Mg6S2Te3Se (P1)

This crystal was modelled from Hg3SSe2 (Cc) by replacing 75% of the Se by Te in an ordered pattern, then replacing Hg by Mg.

Our DFT code relaxed the cell in r2SCAN, with our DFT code's soft PAW datasets, plane waves to 500 eV, Gaussian smearing of 0.02 eV. A copy was also relaxed with PBEsol (our DFT code) and the machine-learned potential SevenNet-l3i5+D3(BJ).

Computing times, on virtual CPUs of a shared AMD EPYC server
Method | k-points | One run
r2SCAN (our DFT code) | 4×4×4 | 2.6 min on 1 CPU
PBEsol (our DFT code) | 4×4×4 | 2.4 min on 1 CPU
SCAN (VASP) | 4×4×4 | not given
HISS (our DFT code) | 2×2×2 | 1.7 min on 1 CPU
HSE06 (VASP) | 2×2×2 | not given
SevenNet-l3i5+D3(BJ) | n/a | under 1 s on 1 CPU
One run is the wall time to compute the 12-atom cell from scratch, at fixed geometry with those k-points, plus any analysis of its bands, orbitals and charges, which differs between methods. Semilocal runs correct the energies, forces and stresses of HISS (our DFT code) and HSE06 (VASP) for a coarse k-mesh, and a single run's time leaves them out.

Spin-orbit coupling is left out of the properties listed below, though the crystal holds Te. The formation energy's elemental references include the S8 molecule.

data_Mg6S2Te3Se
_symmetry_space_group_name_H-M 'P1'
_symmetry_Int_Tables_number 1
_cell_length_a 7.441
_cell_length_b 7.475
_cell_length_c 7.482
_cell_angle_alpha 60.03
_cell_angle_beta 80.58
_cell_angle_gamma 70.84
loop_
_atom_site_label
_atom_site_fract_x
_atom_site_fract_y
_atom_site_fract_z
S1 0.133 0.042 0.1546
S2 0.6341 0.1999 0.8373
Te1 0.1294 0.705 0.8325
Te2 0.6339 0.5335 0.175
Te3 0.6339 0.8754 0.4876
Se1 0.1328 0.3623 0.5131
Mg1 0.9904 0.0972 0.8447
Mg2 0.4864 0.9455 0.1342
Mg3 0.5002 0.2423 0.5333
Mg4 0.028 0.7513 0.4646
Mg5 0.0279 0.3744 0.1907
Mg6 0.5211 0.5495 0.8324

Property | r2SCAN | PBEsol | SevenNet-l3i5+D3(BJ)
Band gap (eV) | 2.89 | 2.16 | n/a
Formation energy (eV/atom) | −1.302 | −1.067 | −1.090
Volume per atom (Å³) | 28.38 | 28.09 | 27.65
Bulk modulus (GPa) | n/a | 44 | 42

In r2SCAN the gap is direct; the valence edge is mainly Te p; the conduction edge is mainly Mg s.

At 0 K, r2SCAN finds no imaginary vibration at the zone centre.